Relaxed structures: ReRu

Films of ReRu with (10-10) faces were cut to different thicknesses. Each has the bulk's composition, and bare surfaces. Indices refer to the conventional cell of the ordered crystal (R-3m). On the cubic axes of the simpler crystal in which Ru and Re aren't told apart, (10-10) is of the type {211}. The in-plane lattice was held at the bulk's, and all atoms relaxed.

The (10-10) surface of ReRu (R-3m), 3.9 Å film, relaxed in PBEsol (Quantum ESPRESSO):
10
Lattice="13.247 0 0 0 2.7054 0 0 0 16.1251" pbc="T T F"
Ru 4.555 1.353 6.708
Re 11.122 1.353 6.725
Re 2.362 0 7.284
Ru 8.932 0 7.275
Ru 0 1.353 8.063
Re 6.623 1.353 8.063
Re 10.885 0 8.841
Ru 4.315 0 8.85
Re 2.125 1.353 9.4
Ru 8.692 1.353 9.417

The (10-10) surface of ReRu (R-3m), 4.7 Å film, relaxed in PBEsol (Quantum ESPRESSO):
12
Lattice="13.247 0 0 0 2.7054 0 0 0 16.9064" pbc="T T F"
Ru 4.549 1.353 6.935
Re 11.194 1.353 6.89
Re 2.335 0 7.377
Ru 8.986 0 7.367
Ru 0.139 1.353 7.794
Re 6.778 1.353 7.833
Ru 4.277 0 9.112
Re 10.885 0 9.073
Re 2.081 1.353 9.529
Ru 8.676 1.353 9.539
Re 6.469 0 10.017
Ru 13.114 0 9.971

The (10-10) surface of ReRu (R-3m), 5.5 Å film, relaxed in PBEsol (Quantum ESPRESSO):
14
Lattice="13.247 0 0 0 2.7054 0 0 0 17.6877" pbc="T T F"
Ru 4.305 1.353 6.625
Re 11.02 1.353 6.638
Re 2.24 0 7.469
Ru 8.837 0 7.461
Re 6.601 1.353 8.011
Ru 13.222 1.353 7.986
Ru 4.416 0 8.844
Re 11.039 0 8.844
Re 2.23 1.353 9.677
Ru 8.856 1.353 9.702
Re 6.591 0 10.219
Ru 13.242 0 10.227
Re 11.058 1.353 11.05
Ru 4.526 1.353 11.063

The (10-10) surface of ReRu (R-3m), 6.3 Å film, relaxed in PBEsol (Quantum ESPRESSO):
16
Lattice="13.247 0 0 0 2.7054 0 0 0 18.469" pbc="T T F"
Ru 4.348 1.353 6.645
Re 11.098 1.353 6.656
Re 2.252 0 7.362
Ru 8.86 0 7.364
Re 6.653 1.353 8.082
Ru 13.244 1.353 8.073
Ru 4.401 0 8.824
Re 10.975 0 8.822
Re 2.272 1.353 9.647
Ru 8.846 1.353 9.645
Ru 0.003 0 10.396
Re 6.594 0 10.387
Ru 4.387 1.353 11.105
Re 10.995 1.353 11.107
Re 2.148 0 11.813
Ru 8.899 0 11.824
